Relaxed structures: TaWMo2Se8

In TaWMo2Se8, one Se atom in 24 (site 5 of 8) was replaced by Br, Sb or Bi. All runs used one cell of 36 atoms, in which the atoms and the lattice relaxed.

Br substituting for Se (site 5 of 8) in TaWMo2Se8 (P3m1), 1 in 24, relaxed in PBE+D3(BJ) (VASP):
{"group": "P31m", "cell": {"a": 5.74, "c": 25.459}, "sites": [["Br", "1a", 0, 0, 0.9431], ["Mo", "1a", 0, 0, 0.6243], ["Mo", "2b", "1/3", "2/3", 0.6243], ["Mo", "3c", 0, 0.3333, 0.3758], ["Se", "1a", 0, 0, 0.3105], ["Se", "1a", 0, 0, 0.4412], ["Se", "1a", 0, 0, 0.8064], ["Se", "2b", "1/3", "2/3", 0.3105], ["Se", "2b", "1/3", "2/3", 0.4411], ["Se", "2b", "1/3", "2/3", 0.8054], ["Se", "2b", "1/3", "2/3", 0.9409], ["Se", "3c", 0, 0.3331, 0.6896], ["Se", "3c", 0, 0.3333, 0.1923], ["Se", "3c", 0, 0.3334, 0.559], ["Se", "3c", 0, 0.3339, 0.0608], ["Ta", "3c", 0, 0.3373, 0.8727], ["W", "1a", 0, 0, 0.1265], ["W", "2b", "1/3", "2/3", 0.1265]]}

Sb substituting for Se (site 5 of 8) in TaWMo2Se8 (P3m1), 1 in 24, relaxed in PBE+D3(BJ) (VASP):
{"group": "P31m", "cell": {"a": 5.704, "c": 25.809}, "sites": [["Mo", "1a", 0, 0, 0.6226], ["Mo", "2b", "1/3", "2/3", 0.6226], ["Mo", "3c", 0, 0.3333, 0.3765], ["Sb", "1a", 0, 0, 0.9544], ["Se", "1a", 0, 0, 0.3118], ["Se", "1a", 0, 0, 0.4412], ["Se", "1a", 0, 0, 0.802], ["Se", "2b", "1/3", "2/3", 0.3118], ["Se", "2b", "1/3", "2/3", 0.4412], ["Se", "2b", "1/3", "2/3", 0.8017], ["Se", "2b", "1/3", "2/3", 0.9379], ["Se", "3c", 0, 0.3327, 0.1949], ["Se", "3c", 0, 0.3332, 0.6872], ["Se", "3c", 0, 0.3334, 0.5579], ["Se", "3c", 0, 0.3348, 0.0645], ["Ta", "3c", 0, 0.3318, 0.8685], ["W", "1a", 0, 0, 0.1294], ["W", "2b", "1/3", "2/3", 0.1299]]}

Bi substituting for Se (site 5 of 8) in TaWMo2Se8 (P3m1), 1 in 24, relaxed in PBE+D3(BJ) (VASP):
{"group": "P31m", "cell": {"a": 5.699, "c": 25.971}, "sites": [["Bi", "1a", 0, 0, 0.9567], ["Mo", "1a", 0, 0, 0.6217], ["Mo", "2b", "1/3", "2/3", 0.6218], ["Mo", "3c", 0, 0.3333, 0.3771], ["Se", "1a", 0, 0, 0.3128], ["Se", "1a", 0, 0, 0.4415], ["Se", "1a", 0, 0, 0.7998], ["Se", "2b", "1/3", "2/3", 0.3128], ["Se", "2b", "1/3", "2/3", 0.4415], ["Se", "2b", "1/3", "2/3", 0.7995], ["Se", "2b", "1/3", "2/3", 0.9355], ["Se", "3c", 0, 0.3327, 0.1966], ["Se", "3c", 0, 0.3331, 0.6861], ["Se", "3c", 0, 0.3334, 0.5574], ["Se", "3c", 0, 0.3353, 0.0669], ["Ta", "3c", 0, 0.3319, 0.8658], ["W", "1a", 0, 0, 0.1314], ["W", "2b", "1/3", "2/3", 0.132]]}
